Cd3Zn4S4Se3 (R3m)

The starting structure is that of ZnS (F-43m), with 3/7 of the S replaced by Se and 3/7 of the Zn replaced by Cd in one ordered arrangement.

The geometry is from PBEsol (VASP, 450 eV cutoff) under symmetry constraints. Values from the machine-learned potential SevenNet-l3i5+D3(BJ) follow a separate relaxation.

Computing times, on virtual CPUs of a shared server
Method | k-points | One run
PBEsol (VASP) | 8×8×8 | 3 min on 8 CPUs
SevenNet-l3i5+D3(BJ) | n/a | 1.1 s on 1 CPU
One run is the wall time to compute the 14-atom cell from scratch, at fixed geometry with those k-points, plus any analysis of its bands, orbitals and charges, which differs between methods.

The formation energy's elemental references include the S8 molecule.

The crystal is trigonal (R3m). Its primitive cell in POSCAR format:
Cd3Zn4S4Se3
1.0
2 3.4641 0
-2 3.4641 0
0 -2.3094 23.1371
S Zn Se Cd
4 4 3 3
Direct
0.9672 0.9672 0.9015
0.5371 0.5371 0.6114
0.1069 0.1069 0.3208
0.6768 0.6768 0.0303
0.0005 0.0005 0.0015
0.5705 0.5705 0.7116
0.861 0.861 0.5829
0.7102 0.7102 0.1305
0.2491 0.2491 0.7472
0.8259 0.8259 0.4778
0.3887 0.3887 0.1661
0.2868 0.2868 0.8605
0.1429 0.1429 0.4287
0.4265 0.4265 0.2794

Property | PBEsol | SevenNet-l3i5+D3(BJ)
Band gap (eV) | 0.68 | n/a
Formation energy (eV/atom) | −0.651 | −0.691
Volume per atom (Å³) | 22.90 | 23.23
Bulk modulus (GPa) | n/a | 62
Harmonic-mean electron mass (m_e) | 0.107 | n/a
Harmonic-mean hole mass (m_e) | 0.38 | n/a

In PBEsol the gap is direct; the valence edge is mainly Se p.

At 0 K, SevenNet-l3i5+D3(BJ) finds no imaginary vibration in a supercell of 56 atoms.